Relaxed structures: In2BiSbSe4

Biaxial strain was applied to In2BiSbSe4 in the (001) plane. Positive strain is tensile. Indices refer to the conventional cell of the ordered crystal (P2/m). On the hexagonal axes of the simpler crystal in which Sb and Bi aren't told apart, (001) is of the type {0001}. The atoms and the rest of the lattice relaxed, so that the only stress is the imposed one.

In2BiSbSe4 (P2/m), relaxed in vdW-DF2 (VASP):
{"group": "P2/m", "cell": {"a": 7.663, "b": 4.425, "c": 8.07, "beta": 108.44}, "sites": [["Bi", "1a", 0, 0, 0], ["In", "1f", 0, 0.5, 0.5], ["In", "1g", 0.5, 0, 0.5], ["Sb", "1e", 0.5, 0.5, 0], ["Se", "2m", 0.2637, 0, 0.7802], ["Se", "2n", 0.2442, 0.5, 0.2217]]}

In2BiSbSe4 (P2/m), -1.6% biaxial strain in the (001) plane, relaxed in r2SCAN (our DFT code):
{"group": "P2/m", "cell": {"a": 7.227, "b": 4.171, "c": 7.681, "beta": 108.2}, "sites": [["Bi", "1a", 0, 0, 0], ["In", "1f", 0, 0.5, 0.5], ["In", "1g", 0.5, 0, 0.5], ["Sb", "1e", 0.5, 0.5, 0], ["Se", "2m", 0.2611, 0, 0.7695], ["Se", "2n", 0.2486, 0.5, 0.2338]]}

In2BiSbSe4 (P2/m), -1.6% biaxial strain in the (001) plane, relaxed in PBEsol (our DFT code):
{"group": "P2/m", "cell": {"a": 7.154, "b": 4.125, "c": 7.525, "beta": 108.36}, "sites": [["Bi", "1a", 0, 0, 0], ["In", "1f", 0, 0.5, 0.5], ["In", "1g", 0.5, 0, 0.5], ["Sb", "1e", 0.5, 0.5, 0], ["Se", "2m", 0.2596, 0, 0.7642], ["Se", "2n", 0.2508, 0.5, 0.2395]]}

In2BiSbSe4 (P2/m), -0.8% biaxial strain in the (001) plane, relaxed in r2SCAN (our DFT code):
{"group": "P2/m", "cell": {"a": 7.285, "b": 4.204, "c": 7.619, "beta": 108.51}, "sites": [["Bi", "1a", 0, 0, 0], ["In", "1f", 0, 0.5, 0.5], ["In", "1g", 0.5, 0, 0.5], ["Sb", "1e", 0.5, 0.5, 0], ["Se", "2m", 0.2609, 0, 0.7692], ["Se", "2n", 0.2486, 0.5, 0.2339]]}

In2BiSbSe4 (P2/m), -0.8% biaxial strain in the (001) plane, relaxed in PBEsol (our DFT code):
{"group": "P2/m", "cell": {"a": 7.212, "b": 4.158, "c": 7.465, "beta": 108.68}, "sites": [["Bi", "1a", 0, 0, 0], ["In", "1f", 0, 0.5, 0.5], ["In", "1g", 0.5, 0, 0.5], ["Sb", "1e", 0.5, 0.5, 0], ["Se", "2m", 0.2596, 0, 0.7642], ["Se", "2n", 0.2508, 0.5, 0.2394]]}

In2BiSbSe4 (P2/m), +0.8% biaxial strain in the (001) plane, relaxed in r2SCAN (our DFT code):
{"group": "P2/m", "cell": {"a": 7.403, "b": 4.272, "c": 7.497, "beta": 109.15}, "sites": [["Bi", "1a", 0, 0, 0], ["In", "1f", 0, 0.5, 0.5], ["In", "1g", 0.5, 0, 0.5], ["Sb", "1e", 0.5, 0.5, 0], ["Se", "2m", 0.2607, 0, 0.7689], ["Se", "2n", 0.2485, 0.5, 0.234]]}

In2BiSbSe4 (P2/m), +0.8% biaxial strain in the (001) plane, relaxed in PBEsol (our DFT code):
{"group": "P2/m", "cell": {"a": 7.328, "b": 4.225, "c": 7.348, "beta": 109.32}, "sites": [["Bi", "1a", 0, 0, 0], ["In", "1f", 0, 0.5, 0.5], ["In", "1g", 0.5, 0, 0.5], ["Sb", "1e", 0.5, 0.5, 0], ["Se", "2m", 0.2596, 0, 0.7643], ["Se", "2n", 0.2506, 0.5, 0.239]]}

In2BiSbSe4 (P2/m), +1.6% biaxial strain in the (001) plane, relaxed in r2SCAN (our DFT code):
{"group": "P2/m", "cell": {"a": 7.438, "b": 4.306, "c": 7.462, "beta": 109.47}, "sites": [["Bi", "1a", 0, 0, 0], ["In", "1e", 0.5, 0.5, 0], ["In", "1g", 0.5, 0, 0.5], ["Sb", "1f", 0, 0.5, 0.5], ["Se", "2m", 0.2312, 0, 0.7393], ["Se", "2n", 0.2339, 0.5, 0.2484]]}

In2BiSbSe4 (P2/m), +1.6% biaxial strain in the (001) plane, relaxed in PBEsol (our DFT code):
{"group": "P2/m", "cell": {"a": 7.291, "b": 4.259, "c": 7.386, "beta": 109.65}, "sites": [["Bi", "1a", 0, 0, 0], ["In", "1e", 0.5, 0.5, 0], ["In", "1g", 0.5, 0, 0.5], ["Sb", "1f", 0, 0.5, 0.5], ["Se", "2m", 0.2357, 0, 0.7405], ["Se", "2n", 0.2387, 0.5, 0.2506]]}

In2BiSbSe4 (P2/m), +1.6% biaxial strain in the (001) plane, relaxed in vdW-DF2 (VASP):
{"group": "P2/m", "cell": {"a": 7.785, "b": 4.496, "c": 7.961, "beta": 109.03}, "sites": [["Bi", "1a", 0, 0, 0], ["In", "1f", 0, 0.5, 0.5], ["In", "1g", 0.5, 0, 0.5], ["Sb", "1e", 0.5, 0.5, 0], ["Se", "2m", 0.2635, 0, 0.7802], ["Se", "2n", 0.2441, 0.5, 0.2215]]}

In2BiSbSe4 (P2/m), +1.6% biaxial strain in the (001) plane, relaxed in LDA (CP2K):
{"group": "P2/m", "cell": {"a": 7.206, "b": 4.233, "c": 7.339, "beta": 109.75}, "sites": [["Bi", "1a", 0, 0, 0], ["In", "1e", 0.5, 0.5, 0], ["In", "1g", 0.5, 0, 0.5], ["Sb", "1f", 0, 0.5, 0.5], ["Se", "2m", 0.2401, 0, 0.7422], ["Se", "2n", 0.243, 0.5, 0.2515]]}

In2BiSbSe4 (P2/m), +1.6% biaxial strain in the (001) plane, other dimensions held, relaxed in r2SCAN (our DFT code):
{"group": "P2/m", "cell": {"a": 7.462, "b": 4.306, "c": 7.57, "beta": 109.11}, "sites": [["Bi", "1a", 0, 0, 0], ["In", "1f", 0, 0.5, 0.5], ["In", "1g", 0.5, 0, 0.5], ["Sb", "1e", 0.5, 0.5, 0], ["Se", "2m", 0.2618, 0, 0.7721], ["Se", "2n", 0.2474, 0.5, 0.2306]]}

In2BiSbSe4 (P2/m), +1.6% biaxial strain in the (001) plane, other dimensions held, relaxed in PBEsol (our DFT code):
{"group": "P2/m", "cell": {"a": 7.386, "b": 4.259, "c": 7.419, "beta": 109.29}, "sites": [["Bi", "1a", 0, 0, 0], ["In", "1f", 0, 0.5, 0.5], ["In", "1g", 0.5, 0, 0.5], ["Sb", "1e", 0.5, 0.5, 0], ["Se", "2m", 0.2606, 0, 0.7673], ["Se", "2n", 0.2496, 0.5, 0.2359]]}
